Crystal record: MnFe11Co4Pd2Ni2 (I4mm)

This crystal was derived from Fe6Pt2PdNi (P4mm; itself made from Fe3Ni2 by substitution) by replacing 8.33% of the Fe by Mn in an ordered pattern, then replacing Pt by Co.

Method
PBEsol: plane-wave DFT, gave the structure
PET-OMat-S: machine-learned potential, relaxed for itself
r2SCAN: meta-GGA DFT, relaxed for itself

Computing times, on virtual CPUs of a shared Intel Xeon server
Method | k-points | One run
PBEsol | 8×8×8 | 3.4 min on 8 CPUs
r2SCAN | 8×8×8 | 2.8 min on 8 CPUs
PET-OMat-S | n/a | under 1 s on 1 CPU
One run is the wall time to compute the 20-atom cell from scratch, at fixed geometry with those k-points, plus any analysis of its bands, orbitals and charges, which differs between methods.

The formation energy's elemental references include antiferromagnetic fcc Mn. The spins were started parallel, and another order may lie lower.

Structure
The crystal is tetragonal, I4mm (No. 107), with a = 3.867 Å, c = 30.637 Å. Its sites are Mn 2a (0, 0, 0.4554); Fe 2a (0, 0, 0.9555), 2a (0, 0, 0.0489), 2a (0, 0, 0.5485), 2a (0, 0, 0.1429), 2a (0, 0, 0.6428), 2a (0, 0, 0.2427), 2a (0, 0, 0.7426), 2a (0, 0, 0.3606), 2a (0, 0, 0.8604), 4b (0, 1/2, 0.0022); Ni 4b (0, 1/2, 0.1915); Pd 4b (0, 1/2, 0.3018); Co 4b (0, 1/2, 0.0960), 4b (0, 1/2, 0.4083).

Properties
Formation energy (eV/atom): PBEsol gives 0.031, PET-OMat-S gives −0.004, r2SCAN gives −0.101
Spin moment per atom (μB): PBEsol gives 1.96, r2SCAN gives 2.26
Volume per atom (Å³): PBEsol gives 11.46, PET-OMat-S gives 11.97, r2SCAN gives 12.08
Bulk modulus (GPa): PET-OMat-S gives 158

It has no band gap in PBEsol.

Stability
At 0 K, PET-OMat-S finds no imaginary vibration in a supercell of 80 atoms. In PBEsol it is unstable against its elements.